Relaxed structures from a DFT study of interstitial P in MgF2 (P42/mnm)

They can include metastable forms and reference structures, such as a clean host or a free molecule. Learned potentials proposed many of the starting structures, and made any amorphous part.

A periodic cell (F52Mg26P, charge -2, atomic moments summing to 0.5 μB), relaxed in r2SCAN:
79
Lattice="9.2388 0 -3.0447 0 4.6194 -9.1341 4.6194 9.2388 0" pbc="T T T"
Mg 6.684 6.768 -10.678
F 8.254 10.116 -10.666
F 8.233 5.496 -10.643
F 10.142 8.407 -10.649
Mg 11.468 11.48 -10.639
F 10.136 12.897 -10.615
Mg 4.503 4.614 -9.237
Mg 9.192 4.636 -9.188
F 10.583 6.062 -9.174
F 7.778 7.791 -9.178
F 3.178 7.811 -9.143
Mg 4.593 9.177 -9.149
Mg 9.146 9.213 -9.141
F 10.58 10.598 -9.127
F 12.477 12.394 -9.143
F 1.139 6.164 -8.994
F 6.034 10.497 -9.015
F 6.146 5.841 -8.943
F 8.02 12.173 -8.901
F 10.134 8.298 -7.662
F 12.865 10.049 -7.685
Mg 11.535 11.518 -7.651
F 5.54 3.693 -7.623
F 3.647 5.506 -7.643
F 8.39 5.53 -7.601
Mg 2.248 6.944 -7.63
Mg 6.967 6.903 -7.604
F 5.496 8.26 -7.624
F 3.677 10.107 -7.634
Mg 6.909 11.484 -7.552
F 5.525 12.934 -7.629
F 8.27 10.018 -7.549
F 7.866 3.206 -6.189
Mg 4.633 4.595 -6.152
F 3.251 3.178 -6.094
Mg 9.324 4.561 -6.15
F 6.008 6.007 -6.1
F 10.684 6.018 -6.08
F 3.214 7.791 -6.133
F 7.88 7.798 -6.132
Mg 4.594 9.198 -6.111
Mg 9.284 9.204 -6.093
F 5.98 10.614 -6.08
F 10.636 10.656 -6.139
F 1.033 3.876 -4.717
F 8.25 5.346 -4.689
F 5.57 8.297 -4.664
F 10.334 8.378 -4.704
F 13.003 10.113 -4.651
Mg 2.311 2.326 -4.596
Mg 7.027 2.325 -4.647
F 5.548 3.688 -4.601
F 3.708 5.497 -4.622
Mg 2.292 6.901 -4.6
Mg 6.989 6.885 -4.605
Mg 11.707 6.989 -4.576
F 8.355 10.146 -4.6
F 10.156 3.761 -4.547
F 8.351 7.529 -3.462
F 6.244 1.247 -3.288
F 0.967 1.866 -3.332
F 3.254 7.828 -3.189
F 3.199 3.243 -3.087
Mg 4.632 4.608 -3.089
Mg 9.179 4.649 -3.067
F 6.036 6.012 -3.098
F 10.658 5.982 -3.09
Mg 4.748 9.231 -3.072
Mg 9.36 9.208 -3.074
Mg 13.763 9.204 -3.06
F 7.815 3.199 -3.047
F 12.24 7.926 -2.893
P 7.005 9.2 -1.853
F 4.679 1.491 -1.585
Mg 2.233 2.343 -1.568
F 5.604 3.824 -1.552
F 3.664 5.42 -1.543
Mg 6.801 6.843 -1.433
F 4.848 7.693 -1.26

A periodic cell (F52Mg26P, charge -2, atomic moments summing to 0.5 μB), relaxed in r2SCAN:
79
Lattice="9.2388 0 -3.0447 0 4.6194 -9.1341 4.6194 9.2388 0" pbc="T T T"
F 8.427 5.639 -10.654
Mg 6.93 6.969 -10.696
F 10.23 8.33 -10.658
F 8.38 10.164 -10.662
Mg 11.602 11.608 -10.747
F 10.187 13.018 -10.73
F 10.597 10.81 -9.363
F 7.781 3.466 -9.322
F 7.697 8.025 -9.306
Mg 4.73 4.639 -9.151
F 6.053 10.671 -9.155
F 7.931 12.484 -9.152
Mg 0.07 4.659 -9.098
Mg 9.305 4.681 -9.139
F 1.464 6.045 -9.121
F 6.104 6.051 -9.133
F 3.307 7.783 -9.131
Mg 4.701 9.2 -9.123
Mg 9.373 9.231 -9.085
Mg 11.748 11.668 -7.761
F 9.429 7.747 -7.739
F 3.761 10.171 -7.665
F 8.411 10.185 -7.684
Mg 7.047 11.585 -7.652
F 0.964 3.714 -7.6
F 5.621 3.723 -7.628
F 3.771 5.476 -7.639
F 8.308 5.453 -7.603
Mg 2.407 6.909 -7.628
Mg 7.139 7.046 -7.64
F 5.608 8.328 -7.632
P 11.598 9.366 -7.05
F 6.31 10.494 -6.267
F 3.396 7.781 -6.219
F 3.217 3.257 -6.079
F 7.847 3.258 -6.067
Mg 4.698 4.587 -6.083
Mg 9.266 4.635 -6.068
F 1.505 6.006 -6.134
F 6.065 6.048 -6.123
F 10.683 6.013 -6.069
Mg 4.714 9.297 -6.109
Mg 9.204 9.269 -6.09
F 7.759 7.911 -5.967
F 10.057 10.975 -5.58
F 4.346 10.891 -5.069
Mg 2.198 2.244 -4.6
Mg 6.91 2.344 -4.564
F 0.987 3.817 -4.563
F 3.702 5.516 -4.634
F 8.353 5.554 -4.558
Mg 11.589 6.91 -4.566
Mg 2.34 6.966 -4.556
F 10.187 3.738 -4.542
F 5.643 3.926 -4.468
Mg 6.895 6.93 -4.54
F 10.149 8.309 -4.531
F 5.541 8.39 -4.537
F 8.367 0.961 -4.428
F 8.124 10.029 -4.445
F 3.213 3.212 -3.095
F 7.874 3.25 -3.059
F 10.648 6.05 -3.065
F 12.53 7.869 -3.08
Mg 9.229 9.267 -3.064
F 1.353 1.421 -2.966
F 6.03 1.414 -3.004
Mg 9.266 4.64 -3.019
Mg 4.55 4.718 -3.028
F 6.049 6.043 -2.986
F 7.874 7.811 -3.022
Mg 4.593 9.166 -2.961
F 3.743 7.307 -2.77
F 5.499 3.714 -1.583
F 3.746 0.93 -1.506
Mg 2.352 2.33 -1.535
Mg 6.996 6.939 -1.509
F 3.601 5.339 -1.392
F 5.674 8.414 -1.435

A periodic cell (F52Mg26P, atomic moments summing to 0.5 μB), relaxed in r2SCAN:
79
Lattice="9.2388 0 -3.0447 0 4.6194 -9.1341 4.6194 9.2388 0" pbc="T T T"
F 8.331 5.481 -10.675
F 10.095 8.354 -10.668
F 8.327 10.126 -10.657
Mg 11.578 11.508 -10.683
F 10.174 12.893 -10.685
Mg 6.953 6.91 -10.637
Mg 4.678 4.579 -9.186
F 3.025 8.001 -9.176
F 10.697 10.54 -9.187
F 12.578 12.333 -9.168
F 7.857 12.395 -9.156
Mg 9.238 4.606 -9.135
F 1.377 5.984 -9.109
F 6.137 5.957 -9.149
F 7.849 7.857 -9.137
Mg 4.58 9.197 -9.125
Mg 9.239 9.233 -9.125
F 6.02 10.561 -9.138
Mg 4.628 13.796 -9.116
F 10.306 6.272 -9.032
F 3.921 6.076 -8.037
F 5.821 3.596 -7.916
Mg 11.654 11.374 -7.708
F 8.271 5.454 -7.585
Mg 11.488 6.942 -7.57
Mg 2.185 6.977 -7.585
Mg 6.984 6.965 -7.634
F 5.533 8.29 -7.622
F 10.176 8.434 -7.555
F 3.721 10.1 -7.595
F 8.328 10.144 -7.612
F 13.016 10.075 -7.56
Mg 6.87 11.457 -7.61
F 5.452 12.824 -7.614
P 3.457 4.769 -6.685
F 7.627 3.333 -6.061
Mg 5.719 4.256 -6.133
Mg 9.236 4.628 -6.081
F 6.199 6.065 -6.07
F 3.158 7.833 -6.065
F 7.878 7.867 -6.085
Mg 4.614 9.144 -6.09
Mg 9.232 9.278 -6.057
F 5.977 10.532 -6.057
F 10.628 10.714 -6.085
F 10.538 6.062 -6.044
F 12.394 7.887 -6.044
F 3.136 2.935 -5.947
F 10.055 3.638 -4.603
Mg 11.536 6.915 -4.566
F 10.158 8.351 -4.556
F 12.981 10.099 -4.568
Mg 2.21 2.183 -4.466
Mg 6.975 2.177 -4.471
F 0.866 3.66 -4.529
F 8.313 5.507 -4.55
Mg 6.989 6.964 -4.526
F 5.538 8.267 -4.55
F 8.301 10.091 -4.503
F 5.609 3.598 -4.369
F 3.603 5.623 -4.226
F 10.626 5.998 -3.063
F 12.448 7.816 -3.058
F 1.372 1.307 -2.959
F 6.051 1.323 -2.992
F 3.169 3.166 -3.009
F 7.872 3.162 -3.021
Mg 4.58 4.592 -2.995
Mg 9.231 4.606 -3.048
F 6.055 5.974 -3.044
F 7.85 7.822 -3.002
Mg 4.644 9.123 -3.011
Mg 9.248 9.204 -3.021
F 3.722 0.891 -1.525
Mg 2.292 2.282 -1.481
F 5.496 3.645 -1.487
F 3.719 5.547 -1.481
Mg 6.928 6.866 -1.509
F 5.529 8.25 -1.49

A periodic cell (F52Mg26P, charge +5), relaxed in HSE06:
79
Lattice="9.2388 0 -3.0447 0 4.6194 -9.1341 4.6194 9.2388 0" pbc="T T T"
F 8.561 5.997 -11.052
F 9.911 7.843 -11.032
F 9.932 12.637 -10.816
F 8.414 10.245 -10.683
Mg 6.634 6.959 -10.588
Mg 11.533 11.513 -10.598
F 7.717 7.898 -9.261
F 6.102 5.838 -9.17
F 10.726 10.477 -9.178
F 12.399 12.548 -9.185
Mg 4.698 4.439 -9.118
Mg 9.379 4.526 -9.063
F 1.305 5.985 -9.142
F 3.149 7.823 -9.114
Mg 4.617 9.145 -9.116
Mg 9.15 9.275 -9.109
F 6.047 10.667 -9.102
F 7.776 12.467 -9.144
Mg 4.71 12.084 -9.049
F 3.793 5.448 -7.685
F 8.401 5.596 -7.736
Mg 6.937 6.913 -7.661
F 10.004 8.226 -7.665
F 3.932 10.431 -7.747
F 5.475 3.517 -7.573
Mg 11.506 6.99 -7.605
F 5.434 8.254 -7.624
F 8.377 10.168 -7.596
F 13.088 10.246 -7.569
Mg 11.587 11.482 -7.625
F 5.54 12.864 -7.557
Mg 2.629 6.882 -7.476
Mg 7.12 11.588 -7.491
Mg 9.091 4.707 -6.162
F 6.047 5.919 -6.209
F 1.476 6.003 -6.164
Mg 4.618 4.615 -6.092
F 7.737 7.84 -6.111
F 3.136 8.048 -6.089
F 12.367 7.994 -6.053
Mg 9.172 9.153 -6.107
Mg 4.681 9.318 -6.084
F 10.719 10.42 -6.099
F 6.117 10.63 -6.077
F 7.756 3.23 -6.019
F 3.19 3.31 -5.978
F 10.691 5.921 -6.049
Mg 6.604 2.345 -4.711
Mg 6.734 6.882 -4.695
F 8.319 5.615 -4.62
F 3.757 5.713 -4.615
Mg 11.56 6.951 -4.635
F 5.475 8.301 -4.596
F 8.42 10.215 -4.566
Mg 2.295 2.319 -4.527
F 5.443 3.782 -4.501
F 0.832 3.636 -4.446
F 9.919 8.031 -4.436
F 8.561 1.397 -4.191
F 9.909 3.24 -4.176
F 6.085 1.407 -3.072
Mg 4.535 4.79 -3.071
F 10.897 5.844 -3.07
Mg 9.152 6.414 -3.13
F 7.795 7.814 -3.087
Mg 4.703 9.194 -3.084
Mg 9.234 9.326 -3.073
P 9.237 2.31 -3.045
F 7.927 3.25 -3.04
F 3.134 3.387 -3.017
F 6.073 6.005 -3.043
F 12.198 7.999 -3.028
F 1.517 1.333 -2.925
Mg 2.598 2.272 -1.597
F 5.358 3.719 -1.576
F 3.877 0.895 -1.477
Mg 6.927 6.925 -1.528
F 5.438 8.229 -1.507
F 3.918 5.823 -1.377

A periodic cell (F52Mg26P, charge +4, net moment 1 μB), relaxed in HSE06:
79
Lattice="9.2388 0 -3.0447 0 4.6194 -9.1341 4.6194 9.2388 0" pbc="T T T"
F 8.499 5.899 -10.922
F 9.978 7.942 -10.89
F 9.928 12.658 -10.806
F 8.411 10.254 -10.678
Mg 6.689 6.933 -10.61
Mg 11.525 11.524 -10.597
F 6.078 5.864 -9.161
F 7.71 7.894 -9.23
Mg 9.203 9.2 -9.171
F 10.732 10.476 -9.181
F 12.382 12.566 -9.19
Mg 4.662 4.485 -9.124
Mg 9.333 4.587 -9.101
F 1.464 5.967 -9.138
F 3.187 7.856 -9.116
Mg 4.638 9.15 -9.108
F 6.048 10.674 -9.1
F 7.765 12.479 -9.142
Mg 4.725 12.11 -9.036
F 3.787 5.483 -7.661
F 8.396 5.586 -7.687
Mg 6.937 6.912 -7.652
F 10.03 8.211 -7.655
F 8.4 10.143 -7.65
F 3.929 10.441 -7.74
F 5.457 3.543 -7.6
Mg 11.531 6.97 -7.601
F 5.455 8.279 -7.602
F 13.062 10.259 -7.577
Mg 11.562 11.501 -7.631
Mg 2.558 6.902 -7.509
Mg 7.133 11.559 -7.499
F 5.555 12.844 -7.53
F 6.021 5.948 -6.193
F 7.736 3.247 -6.058
Mg 4.617 4.616 -6.093
Mg 9.139 4.647 -6.127
F 1.497 5.986 -6.128
F 7.723 7.864 -6.106
F 3.159 8.014 -6.086
Mg 9.18 9.157 -6.124
Mg 4.673 9.313 -6.064
F 10.695 10.455 -6.101
F 6.131 10.606 -6.081
F 3.213 3.283 -5.993
F 10.709 5.905 -6.042
F 12.36 7.996 -6.049
Mg 6.675 2.329 -4.678
F 8.301 5.629 -4.652
Mg 6.722 6.911 -4.686
F 3.776 5.689 -4.587
Mg 11.569 6.944 -4.635
F 8.399 10.193 -4.587
Mg 2.296 2.321 -4.535
F 0.836 3.646 -4.497
F 5.447 3.749 -4.525
F 5.452 8.327 -4.538
F 9.924 8.027 -4.443
F 8.495 1.293 -4.338
F 9.97 3.331 -4.307
F 6.047 1.376 -3.071
Mg 4.57 4.745 -3.063
F 10.89 5.863 -3.067
Mg 9.13 6.372 -3.148
F 7.801 7.803 -3.087
Mg 9.213 9.324 -3.079
F 1.524 1.338 -2.956
P 9.235 2.307 -3.048
F 7.772 3.264 -3.049
F 3.155 3.365 -3.025
F 6.085 5.991 -3.045
F 12.202 7.987 -3.03
Mg 4.652 9.27 -3.018
Mg 2.544 2.298 -1.576
F 5.391 3.708 -1.559
F 3.844 0.905 -1.492
Mg 6.926 6.925 -1.528
F 5.443 8.217 -1.51
F 3.924 5.808 -1.385

A periodic cell (F52Mg26P, charge +3), relaxed in HSE06:
79
Lattice="9.2388 0 -3.0447 0 4.6194 -9.1341 4.6194 9.2388 0" pbc="T T T"
F 8.259 5.508 -10.739
F 10.181 12.96 -10.699
Mg 7.03 7.042 -10.601
F 10.169 8.456 -10.632
F 8.242 10.105 -10.585
Mg 11.548 11.511 -10.638
Mg 4.628 4.559 -9.196
Mg 9.207 4.658 -9.19
F 5.966 6.041 -9.233
F 10.588 6.064 -9.179
F 12.49 12.462 -9.176
F 3.207 7.805 -9.14
F 7.847 7.861 -9.059
Mg 4.597 9.204 -9.072
Mg 9.241 9.294 -9.079
F 5.959 10.607 -9.102
F 10.605 10.723 -9.057
F 7.849 12.395 -9.147
Mg 4.602 13.695 -9.121
F 3.527 5.537 -7.848
F 8.223 5.508 -7.683
Mg 11.645 11.646 -7.655
F 0.943 3.741 -7.616
Mg 6.813 6.869 -7.645
Mg 11.51 6.923 -7.639
Mg 2.211 7.01 -7.64
F 5.502 8.308 -7.592
F 10.18 8.384 -7.565
F 3.635 10.078 -7.575
Mg 6.891 11.513 -7.615
F 5.496 3.73 -7.536
F 8.318 10.131 -7.502
F 12.855 10.073 -7.55
Mg 4.332 4.806 -6.301
Mg 9.197 4.787 -6.173
F 8.066 3.133 -6.14
F 3.158 3.239 -6.109
F 5.861 5.958 -6.12
F 10.596 6.085 -6.09
F 7.747 7.63 -6.084
F 3.244 7.737 -6.097
Mg 9.039 8.977 -6.12
Mg 4.567 9.212 -6.077
F 5.942 10.65 -6.065
F 10.494 10.8 -5.768
Mg 2.134 2.343 -4.572
P 5.189 2.396 -4.57
Mg 8.863 2.367 -4.559
F 6.181 3.616 -4.571
F 0.903 3.824 -4.59
F 10.151 3.785 -4.571
F 3.676 5.416 -4.586
F 8.243 5.449 -4.575
Mg 6.784 6.793 -4.58
F 5.541 8.319 -4.585
F 10.115 8.36 -4.603
F 12.841 9.877 -4.593
Mg 11.508 6.96 -4.543
F 8.185 9.971 -4.536
F 5.898 1.542 -3.398
F 3.147 3.246 -3.052
F 7.756 7.628 -3.063
F 3.272 7.66 -3.058
Mg 4.598 9.06 -3.075
F 8.058 3.151 -2.993
Mg 9.208 4.782 -2.969
F 5.89 5.966 -3.028
F 10.529 6.142 -3.037
F 12.447 7.766 -3.021
Mg 9.097 8.928 -3.041
F 1.169 1.53 -2.905
Mg 4.388 4.799 -2.894
F 3.709 0.828 -1.646
F 5.472 3.68 -1.628
Mg 2.469 2.291 -1.52
Mg 6.86 6.851 -1.483
F 5.563 8.303 -1.527
F 3.573 5.502 -1.364
F 1.132 1.551 -0.204

A periodic cell (F52Mg26P, charge +2, net moment 1 μB), relaxed in HSE06:
79
Lattice="9.2388 0 -3.0447 0 4.6194 -9.1341 4.6194 9.2388 0" pbc="T T T"
Mg 6.826 6.948 -10.685
F 10.044 8.054 -10.674
F 8.309 10.059 -10.689
Mg 11.492 11.462 -10.685
F 10.203 12.948 -10.719
F 8.13 5.418 -10.631
Mg 4.673 4.442 -9.201
F 3.414 7.814 -9.208
F 7.857 7.789 -9.184
Mg 4.61 9.417 -9.24
F 10.587 10.581 -9.168
F 7.912 12.331 -9.181
F 12.46 12.298 -9.168
Mg 9.113 4.492 -9.131
Mg 9.136 9.3 -9.071
F 5.997 10.721 -9.146
F 5.787 6.173 -9.008
F 10.371 6.2 -8.887
F 5.642 3.677 -7.652
F 0.93 3.821 -7.644
F 3.717 5.194 -7.648
F 8.204 5.399 -7.636
P 1.449 6.508 -7.635
Mg 7.08 6.944 -7.632
Mg 4.186 6.991 -7.625
F 5.53 8.383 -7.641
F 10.18 8.413 -7.625
F 3.662 10.072 -7.635
F 8.227 10.101 -7.577
F 12.91 10.11 -7.56
Mg 11.548 11.476 -7.599
Mg 6.933 11.595 -7.63
F 5.774 6.184 -6.287
F 3.267 3.14 -6.094
F 7.882 3.15 -6.089
Mg 4.686 4.441 -6.088
Mg 9.247 4.593 -6.135
F 10.585 6.064 -6.135
F 3.402 7.825 -6.06
F 7.857 7.806 -6.108
Mg 9.234 9.249 -6.07
F 5.964 10.749 -6.133
F 10.565 10.687 -6.083
Mg 4.625 9.404 -6.032
F 3.691 5.503 -4.672
F 8.197 5.509 -4.689
Mg 2.307 2.307 -4.588
Mg 6.924 2.278 -4.576
F 0.923 3.731 -4.618
F 5.626 3.768 -4.56
F 10.2 3.805 -4.59
Mg 11.473 6.905 -4.59
Mg 6.888 6.987 -4.593
F 10.145 8.343 -4.566
F 5.579 8.429 -4.586
F 8.266 10.104 -4.573
F 12.844 10.056 -4.57
Mg 2.383 7.007 -4.511
Mg 9.096 4.675 -3.184
F 1.388 1.46 -3.053
F 3.282 3.224 -3.122
Mg 4.614 4.667 -3.106
F 10.564 5.952 -3.051
F 5.978 6.084 -3.091
F 12.445 7.692 -3.052
F 7.865 7.793 -3.062
Mg 13.696 9.138 -3.08
Mg 9.203 9.242 -3.065
F 5.936 1.444 -3.049
F 7.869 3.155 -3.047
F 3.271 7.818 -3.006
Mg 4.651 9.252 -3.016
Mg 2.394 2.392 -1.62
F 5.566 3.823 -1.552
F 3.64 5.524 -1.606
Mg 6.925 6.93 -1.564
F 3.68 0.862 -1.483
F 5.559 8.371 -1.487
F 1.147 1.602 -0.272

A periodic cell (F52Mg26P, charge +1), relaxed in HSE06:
79
Lattice="9.2388 0 -3.0447 0 4.6194 -9.1341 4.6194 9.2388 0" pbc="T T T"
P 10.462 6.58 -10.69
Mg 6.873 6.892 -10.681
F 10.056 8.349 -10.671
F 8.29 10.14 -10.679
Mg 11.514 11.469 -10.675
F 10.161 12.895 -10.725
F 7.929 5.209 -10.636
F 3.368 7.917 -9.368
Mg 4.663 9.395 -9.26
Mg 4.702 4.514 -9.205
F 7.876 12.44 -9.177
Mg 9.099 4.53 -9.14
F 5.916 6.083 -9.116
F 7.826 7.808 -9.149
Mg 9.137 9.299 -9.093
F 10.605 10.588 -9.149
F 6.047 10.693 -9.118
F 12.487 12.271 -9.149
F 10.497 6.011 -8.831
F 5.612 3.655 -7.652
F 0.933 3.808 -7.627
F 3.864 5.355 -7.637
F 8.223 5.427 -7.623
Mg 6.959 6.893 -7.63
Mg 3.602 7.193 -7.637
F 5.346 8.211 -7.628
F 10.136 8.361 -7.634
F 3.681 10.037 -7.637
F 8.28 10.165 -7.593
Mg 11.55 11.48 -7.598
Mg 6.963 11.636 -7.635
F 12.963 10.156 -7.545
F 6.021 10.708 -6.162
F 3.26 3.218 -6.104
F 7.849 3.176 -6.081
Mg 4.719 4.519 -6.086
Mg 9.239 4.587 -6.125
F 10.613 6.019 -6.091
F 5.962 6.068 -6.126
F 7.81 7.85 -6.149
Mg 9.229 9.236 -6.094
F 10.602 10.641 -6.089
Mg 4.66 9.388 -6.008
F 3.35 7.919 -5.91
Mg 2.32 2.325 -4.612
Mg 6.929 2.28 -4.577
F 0.876 3.673 -4.603
F 5.6 3.725 -4.564
F 10.155 3.74 -4.579
F 3.737 5.533 -4.633
F 8.274 5.534 -4.647
Mg 11.505 6.907 -4.579
Mg 6.915 6.966 -4.601
F 10.133 8.319 -4.58
F 5.588 8.409 -4.567
F 8.296 10.13 -4.598
F 12.865 10.077 -4.565
Mg 2.35 6.968 -4.493
F 1.415 1.421 -3.1
F 5.946 1.438 -3.082
F 3.257 3.248 -3.135
Mg 4.645 4.651 -3.103
Mg 9.129 4.674 -3.134
F 10.599 5.966 -3.063
F 6.024 6.057 -3.084
F 12.475 7.682 -3.054
F 7.846 7.834 -3.072
Mg 9.222 9.242 -3.078
F 7.874 3.156 -3.041
F 3.226 7.849 -3.009
Mg 4.647 9.241 -3.009
Mg 13.713 9.179 -3.049
Mg 2.37 2.357 -1.651
F 5.603 3.796 -1.566
F 3.718 5.57 -1.616
Mg 6.926 6.96 -1.56
F 3.737 0.898 -1.532
F 5.496 8.297 -1.505
F 1.317 1.366 -0.365

A periodic cell (F52Mg26P, net moment 1 μB), relaxed in HSE06:
79
Lattice="9.2388 0 -3.0447 0 4.6194 -9.1341 4.6194 9.2388 0" pbc="T T T"
F 8.363 5.513 -10.666
F 10.174 8.319 -10.673
Mg 11.589 11.532 -10.656
Mg 7.051 7.002 -10.627
F 8.281 10.042 -10.628
F 10.38 13.079 -10.615
Mg 4.625 4.585 -9.179
F 1.39 5.953 -9.183
F 6.063 6.031 -9.163
F 10.622 5.998 -9.151
F 10.646 10.632 -9.174
F 7.798 12.358 -9.166
Mg 9.254 4.59 -9.149
F 3.186 7.756 -9.135
F 7.905 7.833 -9.099
Mg 4.559 9.113 -9.12
Mg 9.296 9.216 -9.121
F 12.536 12.383 -9.132
Mg 4.614 13.806 -9.137
F 5.943 10.495 -8.99
F 5.505 3.623 -7.681
F 3.657 5.428 -7.663
F 8.36 5.503 -7.629
Mg 2.276 6.852 -7.636
Mg 6.962 6.9 -7.638
F 5.504 8.239 -7.621
F 10.191 8.313 -7.605
F 3.663 10.062 -7.624
F 8.351 10.105 -7.605
F 12.946 10.052 -7.645
Mg 6.927 11.482 -7.587
Mg 11.583 11.503 -7.646
F 5.537 12.896 -7.615
F 5.964 5.853 -6.285
F 7.902 3.213 -6.176
Mg 4.562 4.491 -6.162
F 3.17 7.776 -6.153
F 3.181 3.145 -6.097
Mg 9.308 4.586 -6.124
F 10.643 6.031 -6.091
F 7.809 7.772 -6.069
Mg 4.585 9.145 -6.12
Mg 9.273 9.21 -6.083
F 6.03 10.522 -6.05
F 10.696 10.656 -6.127
Mg 6.664 6.563 -4.691
F 5.339 8.034 -4.699
Mg 2.28 2.238 -4.558
Mg 7.062 2.361 -4.649
F 0.989 3.749 -4.622
F 5.572 3.706 -4.623
F 3.692 5.431 -4.617
F 8.265 5.398 -4.625
Mg 2.337 6.89 -4.591
Mg 11.601 6.913 -4.589
F 10.41 8.47 -4.642
F 12.955 10.076 -4.58
F 8.541 10.298 -4.608
F 10.239 3.799 -4.541
F 6.891 9.091 -3.236
F 6.223 1.617 -3.062
F 3.206 3.123 -3.056
F 7.961 3.23 -3.071
Mg 4.544 4.482 -3.065
Mg 9.279 4.631 -3.051
F 3.288 7.747 -3.076
P 7.987 7.88 -3.104
Mg 4.672 9.173 -3.075
Mg 9.664 9.484 -3.062
F 1.079 1.717 -3.026
F 5.872 5.843 -3.026
F 10.558 6.115 -3.05
F 12.495 7.77 -3.034
F 3.834 1.002 -1.534
Mg 2.272 2.278 -1.537
F 5.55 3.688 -1.508
F 3.665 5.424 -1.505
F 5.431 8.152 -1.466
Mg 6.71 6.632 -1.406

A periodic cell (F52Mg26P, charge -1), relaxed in HSE06:
79
Lattice="9.2388 0 -3.0447 0 4.6194 -9.1341 4.6194 9.2388 0" pbc="T T T"
F 8.364 5.507 -10.666
F 10.169 8.31 -10.672
Mg 11.575 11.529 -10.655
Mg 7.029 6.982 -10.644
F 8.271 9.984 -10.593
F 10.434 13.105 -10.595
Mg 4.591 4.554 -9.208
Mg 9.252 4.584 -9.15
F 1.395 5.944 -9.182
F 6.058 6.015 -9.169
F 10.618 6.003 -9.16
F 10.638 10.616 -9.176
F 3.177 7.786 -9.128
F 7.904 7.789 -9.114
Mg 4.57 9.133 -9.139
Mg 9.283 9.19 -9.104
F 12.549 12.358 -9.127
Mg 4.604 13.798 -9.136
F 5.966 10.503 -9.011
F 7.805 12.368 -9.033
F 5.523 3.633 -7.685
F 3.675 5.452 -7.658
Mg 6.936 6.857 -7.661
F 8.352 5.464 -7.636
Mg 2.28 6.858 -7.646
F 5.491 8.234 -7.642
F 10.202 8.305 -7.601
F 12.95 10.041 -7.644
F 3.669 10.071 -7.628
F 8.349 10.087 -7.591
Mg 6.918 11.461 -7.561
Mg 11.578 11.486 -7.649
F 5.521 12.887 -7.606
F 7.883 3.194 -6.181
Mg 4.578 4.495 -6.162
F 5.978 5.861 -6.25
F 3.159 7.782 -6.157
F 7.824 7.767 -6.216
F 3.174 3.156 -6.09
Mg 9.324 4.539 -6.123
F 10.642 6.024 -6.093
Mg 4.581 9.14 -6.129
F 10.69 10.641 -6.146
Mg 9.247 9.168 -6.048
F 6.021 10.518 -6.041
Mg 7.042 2.33 -4.654
F 8.269 5.335 -4.657
Mg 6.776 6.66 -4.705
F 5.337 8.05 -4.73
F 5.555 3.669 -4.629
F 1.011 3.762 -4.646
F 3.682 5.427 -4.627
Mg 2.344 6.888 -4.588
Mg 11.604 6.919 -4.59
F 10.467 8.497 -4.648
F 12.962 10.071 -4.584
F 8.553 10.342 -4.631
Mg 2.284 2.215 -4.533
F 10.263 3.821 -4.504
F 6.804 9.235 -3.175
F 6.21 1.576 -3.068
F 3.201 3.15 -3.055
F 7.956 3.202 -3.078
Mg 4.566 4.498 -3.08
F 3.305 7.739 -3.086
P 7.931 7.916 -3.088
Mg 4.738 9.161 -3.074
Mg 9.616 9.452 -3.059
F 1.002 1.847 -3.019
Mg 9.244 4.646 -3.045
F 5.898 5.829 -3.045
F 10.559 6.109 -3.044
F 12.491 7.758 -3.021
F 3.867 1.086 -1.495
Mg 2.274 2.279 -1.543
F 5.542 3.673 -1.514
F 3.665 5.429 -1.515
Mg 6.786 6.712 -1.411
F 5.384 8.132 -1.428

A periodic cell (F52Mg26P, charge -2, net moment 1 μB), relaxed in HSE06:
79
Lattice="9.2388 0 -3.0447 0 4.6194 -9.1341 4.6194 9.2388 0" pbc="T T T"
F 8.228 9.902 -10.947
F 8.339 5.518 -10.668
Mg 6.967 6.959 -10.692
F 10.16 12.969 -10.65
Mg 11.532 11.528 -10.624
F 10.268 8.585 -10.369
F 10.65 6.011 -9.166
F 8.361 11.477 -9.21
F 7.693 3.334 -9.065
P 2.307 4.625 -9.129
Mg 9.21 4.616 -9.137
Mg 4.718 4.769 -9.139
F 6.15 6.06 -9.117
F 3.252 7.902 -9.127
F 7.832 7.915 -9.144
Mg 4.629 9.243 -9.136
Mg 9.078 9.535 -9.126
F 6.006 10.585 -9.144
F 10.735 10.656 -9.054
Mg 11.503 6.996 -7.658
Mg 6.938 11.63 -7.684
F 5.502 3.762 -7.579
F 8.363 5.586 -7.632
Mg 2.274 7.044 -7.614
Mg 6.976 6.995 -7.587
F 5.549 8.347 -7.591
F 10.09 8.376 -7.62
F 3.724 10.159 -7.602
F 13.001 10.204 -7.588
Mg 11.542 11.588 -7.582
F 3.959 5.891 -7.398
F 8.172 10.021 -7.38
F 5.148 12.584 -7.4
F 10.611 6.084 -6.161
F 7.845 3.239 -6.085
F 3.189 3.285 -6.093
Mg 4.621 4.681 -6.066
Mg 9.239 4.668 -6.126
F 6.15 5.972 -6.053
F 12.348 7.895 -6.128
Mg 9.258 9.2 -6.056
Mg 4.644 9.27 -6.077
F 10.653 10.628 -6.097
F 7.886 7.785 -6.021
F 3.212 7.935 -6.032
F 6.056 10.61 -6.032
F 10.326 3.849 -4.802
Mg 2.319 2.314 -4.568
Mg 6.956 2.28 -4.6
F 0.878 3.707 -4.581
F 5.497 3.664 -4.594
F 8.408 5.492 -4.561
Mg 11.521 6.873 -4.594
F 5.547 8.286 -4.594
F 10.135 8.283 -4.551
F 12.996 10.106 -4.602
F 8.381 10.161 -4.556
F 3.711 5.582 -4.543
Mg 6.995 6.872 -4.524
F 6.185 1.296 -3.117
F 7.763 3.211 -3.128
F 3.203 3.257 -3.105
Mg 9.419 4.333 -3.055
Mg 4.614 4.597 -3.06
F 6.045 5.934 -3.105
F 12.349 7.809 -3.064
Mg 4.637 9.187 -3.072
F 1.449 1.344 -3.043
F 10.137 2.392 -2.974
F 10.665 5.953 -3.037
F 7.846 7.857 -3.016
Mg 13.783 9.099 -3.043
Mg 9.287 9.252 -3.046
F 4.11 1.282 -1.738
F 5.299 7.977 -1.738
Mg 2.32 2.237 -1.452
F 5.535 3.709 -1.535
F 3.709 5.521 -1.545
Mg 6.984 6.824 -1.523
